Monoclinic BaCaAl4O8 from first principles

BaCaAl4O8 was built from CaAl2O4 (P21/m) by replacing 50% of the Ca by Ba in an ordered pattern.

The geometry is from HSE06 (VASP, 520 eV cutoff) under symmetry constraints. Values from r2SCAN (VASP) and the machine-learned potential SevenNet-0+D3(BJ) follow a separate relaxation.

Computing times, on virtual CPUs of a shared Intel Xeon server
Method | k-points | One run
HSE06 (VASP) | 2×3×2 | 6.1 min on 4 CPUs
r2SCAN (VASP) | 4×6×4 | 3.3 min on 2 CPUs
mBJ (VASP) | 4×6×4 | 7.9 min on 1 CPU
LMBJ (VASP) | 4×6×4 | 9.3 min on 1 CPU
DD-r2SCANH (VASP) | 3×4×2 | 5.4 min on 12 CPUs
HSE06+BSE (VASP) | 4×6×3 | 17 min on 16 CPUs
SevenNet-0+D3(BJ) | n/a | under 1 s on 1 CPU
One run is the wall time to compute the 14-atom cell from scratch, at fixed geometry with those k-points, plus any analysis of its bands, orbitals and charges, which differs between methods. One run of DD-r2SCANH (VASP) leaves out the run for its permittivity. Semilocal runs correct the energies, forces and stresses of HSE06 (VASP) for a coarse k-mesh, and a single run's time leaves them out. The time of a method with +BSE in its name includes its semilocal bands and screening, but not the run whose gap it borrows.

Optical values are for the mean permittivity over polarisations, from direct transitions, broadened by 0.1 eV or more, and lack excitons, local fields and phonons. They have a k-mesh of their own (8×12×8), which can leave them a few per cent off. For HSE06 they come from its own bands, often on a coarser mesh. The onset of absorption is not the band gap. In tests on known crystals, it was typically 23% too low in PBEsol and 8% too low in r2SCAN, but 9% too high with the hybrid HSE06. In tests on transparent crystals, the index at 589 nm was typically 11% too high in PBEsol and 6% too high in r2SCAN, and 3 or 4% off with the hybrid HSE06. The HSE06 k-mesh is coarse, which can put its gap about 0.1 eV off.

The crystal is monoclinic (Pm). Its primitive cell in POSCAR format:
BaCaAl4O8
1.0
5.6323 0 -0.0197
0 3.8286 0
-1.417 0 7.3158
O Al Ba Ca
8 4 1 1
Direct
0.0379 0.75 0.714
0.9467 0.25 0.2822
0.1431 0.75 0.0639
0.8577 0.25 0.928
0.5671 0.75 0.7117
0.4478 0.25 0.2872
0.6398 0.75 0.0643
0.3582 0.25 0.9295
0.3483 0.75 0.8791
0.6527 0.25 0.1217
0.8454 0.75 0.8956
0.1548 0.25 0.1021
0.229 0.75 0.4294
0.7714 0.25 0.5914

Ba has 7 O at 2.55 to 2.67 Å.

At 0 K, SevenNet-0+D3(BJ) finds no imaginary vibration in a supercell of 56 atoms. Its HSE06 energy of mixing from CaAl2O4 and BaAl2O4 in the P21/m structure is +36 meV/atom.

Property | HSE06 | r2SCAN | SevenNet-0+D3(BJ)
Band gap (eV) | 6.01 | 4.75 | n/a
Formation energy (eV/atom) | −3.100 | −3.273 | −3.069
Volume per atom (Å³) | 11.26 | 11.28 | 11.38
Onset of strong absorption (10 per μm), in eV | 6.93 | 5.76 | n/a
Reflectance at 589 nm (%) | 7.3 | 8.4 | n/a
Refractive index at 589 nm | 1.74 | 1.82 | n/a

In HSE06 the gap is indirect. Excitons were added by the Bethe-Salpeter equation (HSE06+BSE, in VASP), on PBEsol bands moved rigidly to the gap of HSE06. In tests, such excitons' binding energies lay up to 35% above those of published calculations. The ions are held still. In a polar crystal their screening weakens the real binding, at times severalfold if it is well under 1 eV. The equation's k-mesh and limited bands can put its refractive index 5% off, or 10% near the absorption edge. HSE06's gap is often 1 to 3 eV too narrow in a wide-gap crystal, and about 1 eV in a thin film, which puts the excitons too low by as much, and an index up to 15% too high. In HSE06+BSE, the lowest direct exciton's binding energy is 0.83 eV, the lowest bright exciton's energy is 5.32 eV and the mean refractive index at 589 nm is 1.89. The binding energy counts from the smallest direct gap, and that exciton is bright.